Relaxed structures: Nb2S3Se

Biaxial strain was applied to Nb2S3Se in the (0001) plane. Positive strain is tensile. The atoms and the rest of the lattice relaxed, so that the only stress is the imposed one.

Nb2S3Se (P3m1), -2% biaxial strain in the (0001) plane, relaxed in PBE+D3(BJ) (GPAW):
{"group": "P3m1", "cell": {"a": 3.264, "c": 12.154}, "sites": [["Nb", "1a", 0, 0, 0.7537], ["Nb", "1c", "2/3", "1/3", 0.2401], ["S", "1a", 0, 0, 0.1131], ["S", "1c", "2/3", "1/3", 0.6241], ["S", "1c", "2/3", "1/3", 0.8833], ["Se", "1a", 0, 0, 0.3856]]}

Nb2S3Se (P3m1), -1% biaxial strain in the (0001) plane, relaxed in PBE+D3(BJ) (GPAW):
{"group": "P3m1", "cell": {"a": 3.297, "c": 12.111}, "sites": [["Nb", "1a", 0, 0, 0.7539], ["Nb", "1c", "2/3", "1/3", 0.2399], ["S", "1a", 0, 0, 0.1136], ["S", "1c", "2/3", "1/3", 0.6247], ["S", "1c", "2/3", "1/3", 0.8829], ["Se", "1a", 0, 0, 0.3849]]}

Nb2S3Se (P3m1), +1% biaxial strain in the (0001) plane, relaxed in PBE+D3(BJ) (GPAW):
{"group": "P3m1", "cell": {"a": 3.364, "c": 11.99}, "sites": [["Nb", "1a", 0, 0, 0.7542], ["Nb", "1c", "2/3", "1/3", 0.2396], ["S", "1a", 0, 0, 0.1143], ["S", "1c", "2/3", "1/3", 0.6254], ["S", "1c", "2/3", "1/3", 0.8823], ["Se", "1a", 0, 0, 0.3841]]}

Nb2S3Se (P3m1), +2% biaxial strain in the (0001) plane, relaxed in PBE+D3(BJ) (GPAW):
{"group": "P3m1", "cell": {"a": 3.397, "c": 11.93}, "sites": [["Nb", "1a", 0, 0, 0.7545], ["Nb", "1c", "2/3", "1/3", 0.2394], ["S", "1a", 0, 0, 0.1145], ["S", "1c", "2/3", "1/3", 0.6258], ["S", "1c", "2/3", "1/3", 0.8821], ["Se", "1a", 0, 0, 0.3837]]}

Nb2S3Se (P3m1), +2% biaxial strain in the (0001) plane, other dimensions held, relaxed in PBE+D3(BJ) (GPAW):
{"group": "P3m1", "cell": {"a": 3.397, "c": 12.054}, "sites": [["Nb", "1a", 0, 0, 0.7545], ["Nb", "1c", "2/3", "1/3", 0.2394], ["S", "1a", 0, 0, 0.1156], ["S", "1c", "2/3", "1/3", 0.627], ["S", "1c", "2/3", "1/3", 0.8811], ["Se", "1a", 0, 0, 0.3825]]}
